Relaxed structures: Hg3STe2

In Hg3STe2, every Hg atom was replaced by Mg, Zn or Cd. Each began in the structure of Hg3STe2, and the atoms and the lattice relaxed within its symmetry.

Hg3STe2 (Imm2), relaxed in PBEsol (VASP):
{"group": "Imm2", "cell": {"a": 4.469, "b": 13.424, "c": 6.266}, "sites": [["Hg", "2a", 0, 0, 0.9973], ["Hg", "4d", 0, 0.3473, 0.0385], ["S", "2b", 0, 0.5, 0.2792], ["Te", "4d", 0, 0.166, 0.2701]]}

Mg3STe2 (Imm2), relaxed in PBEsol (VASP):
{"group": "Imm2", "cell": {"a": 4.365, "b": 13.146, "c": 6.122}, "sites": [["Mg", "2a", 0, 0, 0.9829], ["Mg", "4d", 0, 0.3485, 0.0455], ["S", "2b", 0, 0.5, 0.2798], ["Te", "4d", 0, 0.1638, 0.27]]}

Zn3STe2 (Imm2), relaxed in PBEsol (VASP):
{"group": "Imm2", "cell": {"a": 4.132, "b": 12.39, "c": 5.802}, "sites": [["S", "2b", 0, 0.5, 0.2781], ["Te", "4d", 0, 0.1647, 0.2711], ["Zn", "2a", 0, 0, 0.988], ["Zn", "4d", 0, 0.3485, 0.0427]]}

Cd3STe2 (Imm2), relaxed in PBEsol (VASP):
{"group": "Imm2", "cell": {"a": 4.438, "b": 13.331, "c": 6.239}, "sites": [["Cd", "2a", 0, 0, 0.0089], ["Cd", "4d", 0, 0.3466, 0.9589], ["S", "2b", 0, 0.5, 0.7206], ["Te", "4d", 0, 0.1648, 0.7295]]}

Cd3STe2 (Imm2), held on the lattice of Hg3STe2, relaxed in PBEsol (VASP):
{"group": "Imm2", "cell": {"a": 4.468, "b": 13.424, "c": 6.266}, "sites": [["Cd", "2a", 0, 0, 0.9915], ["Cd", "4d", 0, 0.3466, 0.0409], ["S", "2b", 0, 0.5, 0.2789], ["Te", "4d", 0, 0.1648, 0.2707]]}

Cd3STe2 (Imm2), held on the lattice of Hg3STe2, relaxed in r2SCAN (VASP):
{"group": "Imm2", "cell": {"a": 4.513, "b": 13.556, "c": 6.315}, "sites": [["Cd", "2a", 0, 0, 0.9912], ["Cd", "4d", 0, 0.3465, 0.041], ["S", "2b", 0, 0.5, 0.2786], ["Te", "4d", 0, 0.1646, 0.2709]]}
